Relaxed structures: CaGaGeH

In CaGaGeH, every Ga atom was replaced by B, Sc or Y. Each began in the structure of CaGaGeH, and the atoms and the lattice relaxed within its symmetry.

CaGaGeH (P3m1), relaxed in LDA (GPAW):
{"group": "P3m1", "cell": {"a": 4.071, "c": 4.591}, "sites": [["Ca", "1b", "1/3", "2/3", 0.9941], ["Ga", "1a", 0, 0, 0.5604], ["Ge", "1c", "2/3", "1/3", 0.4204], ["H", "1a", 0, 0, 0.9439]]}

CaBGeH (P3m1), relaxed in PBEsol (VASP):
{"group": "P3m1", "cell": {"a": 3.658, "c": 4.499}, "sites": [["B", "1a", 0, 0, 0.5947], ["Ca", "1b", "1/3", "2/3", 0.9832], ["Ge", "1c", "2/3", "1/3", 0.4622], ["H", "1a", 0, 0, 0.8787]]}

CaBGeH (P3m1), relaxed in LDA (GPAW):
{"group": "P3m1", "cell": {"a": 3.629, "c": 4.437}, "sites": [["B", "1a", 0, 0, 0.5942], ["Ca", "1b", "1/3", "2/3", 0.9836], ["Ge", "1c", "2/3", "1/3", 0.4608], ["H", "1a", 0, 0, 0.8802]]}

CaScGeH (P-6m2), relaxed in LDA (GPAW):
{"group": "P-6m2", "cell": {"a": 4.469, "c": 4.182}, "sites": [["Ca", "1d", "1/3", "2/3", 0.5], ["Ge", "1e", "2/3", "1/3", 0], ["H", "1b", 0, 0, 0.5], ["Sc", "1a", 0, 0, 0]]}

CaYGeH (P-6m2), relaxed in LDA (GPAW):
{"group": "P-6m2", "cell": {"a": 4.69, "c": 4.377}, "sites": [["Ca", "1d", "1/3", "2/3", 0.5], ["Ge", "1e", "2/3", "1/3", 0], ["H", "1b", 0, 0, 0.5], ["Y", "1a", 0, 0, 0]]}

CaScGeH (P3m1), held on the lattice of CaGaGeH, relaxed in PBEsol (VASP):
{"group": "P3m1", "cell": {"a": 4.103, "c": 4.656}, "sites": [["Ca", "1b", "1/3", "2/3", 0.006], ["Ge", "1c", "2/3", "1/3", 0.3986], ["H", "1a", 0, 0, 0.976], ["Sc", "1a", 0, 0, 0.5382]]}

CaScGeH (P3m1), held on the lattice of CaGaGeH, relaxed in LDA (GPAW):
{"group": "P3m1", "cell": {"a": 4.072, "c": 4.588}, "sites": [["Ca", "1b", "1/3", "2/3", 0.0029], ["Ge", "1c", "2/3", "1/3", 0.3997], ["H", "1a", 0, 0, 0.9804], ["Sc", "1a", 0, 0, 0.5358]]}
